Magnetic moments of CsPdFeF5 (Imma)

The starting structure is that of CsPdNiF5 (Imma), with Ni replaced by Fe.

Method
VASP relaxed the atoms and the lattice in PBE+U, with PBE PAW potentials (F, Fe_pv, Pd, Cs_sv), a 520 eV cutoff, Gaussian smearing of 0.05 eV, U = 5.3 eV on Fe d and 4×4×4 k-points along the computed cell's own vectors. r2SCAN was run once at that geometry, with no U, from the same starting spins. The spins are collinear and spin–orbit coupling is left out, so no moment has an orbital part. An atom's moment is the part within a sphere round it, so the atoms' moments needn't add up to the cell's. In a test, such moments on V to Ni lay typically 0.2 to 0.4 μB from measured ordered moments. In a test, a search of spin orders like the one below ended with antiparallel spins for three in four known antiferromagnets, and with parallel ones for seven in eight ferromagnets.

Computing times, on virtual CPUs of a shared Intel Xeon server
Method | k-points | Work | Runs | Total CPU time
PBE+U (VASP) | 4×4×4 | 1 cell of 16 atoms, relaxed | 5 | 4.8 h
r2SCAN (VASP) | 4×4×4 | 1 cell of 16 atoms, fixed geometry | 1 | 1.8 h
A total includes any relaxation, mostly from another method's geometry, and further runs for band edges, spin states, other properties or references, whose cells and meshes can differ.

The PBE+U formation energy is against the pure elements, each relaxed by the same method but with no U on Fe. It includes the fitted corrections of Wang et al. (2021) that the Materials Project uses: −0.462 eV for each F and −2.256 eV for each Fe. In a test on known compounds, such values lay typically 0.05 eV per atom from measured enthalpies, and over 0.18 in one case of ten. It doesn't show whether the crystal is stable against other compounds.

Structure
The crystal is orthorhombic (Imma). Its 16-atom cell in JSON:
{"lattice_angstrom": [[-3.4146, 3.813, 5.443], [3.4146, -3.813, 5.443], [3.4146, 3.813, -5.443]], "species": ["F", "F", "F", "F", "F", "F", "F", "F", "F", "F", "Fe", "Fe", "Pd", "Pd", "Cs", "Cs"], "fractional": [[0.9447, 0.6467, 0.8323], [0.0553, 0.8876, 0.7019], [0.6856, 0.3533, 0.7981], [0.3144, 0.1124, 0.6677], [0.0553, 0.3533, 0.1677], [0.9447, 0.1124, 0.2981], [0.3207, 0.0707, 0.25], [0.6793, 0.9293, 0.75], [0.6856, 0.8876, 0.3323], [0.3144, 0.6467, 0.2019], [0.5, 0.0, 0.5], [0.0, 0.0, 0.0], [0.0, 0.0, 0.5], [0.0, 0.5, 0.0], [0.3613, 0.6113, 0.75], [0.6387, 0.3887, 0.25]]}

Spin moments in μB, in the same order of atoms:
PBE+U: −0.02 −0.02 0.02 0.02 −0.02 −0.02 0.00 0.00 0.02 0.02 3.79 −3.79 0.00 0.00 0.00 0.00
r2SCAN: −0.04 −0.04 0.04 0.04 −0.04 −0.04 0.00 0.00 0.04 0.04 3.81 −3.81 0.00 0.00 0.00 0.00

Results
Property | Method and value
Net spin moment of the 16-atom cell | PBE+U gives 0.00 μB, r2SCAN gives 0.00 μB
Formation energy | PBE+U gives −2.364 eV/atom
Volume | PBE+U gives 17.72 Å³ per atom

In PBE+U the state given has antiparallel spins that cancel, and a gap at the computed k-points. Its spins started with sizes of 5 μB on Fe. The crystal was first relaxed from a start with parallel spins, and one other pattern of signs was then tried at that geometry. That lay 4 meV per atom of Fe below the first state, so it was relaxed in its turn and is the one given. The first had parallel spins, with a net moment of 8.00 μB for this cell. So small a difference leaves the true order open. The relaxation kept the symmetry of the atoms and their starting spins. Any distortions of under 0.02 Å were then averaged out.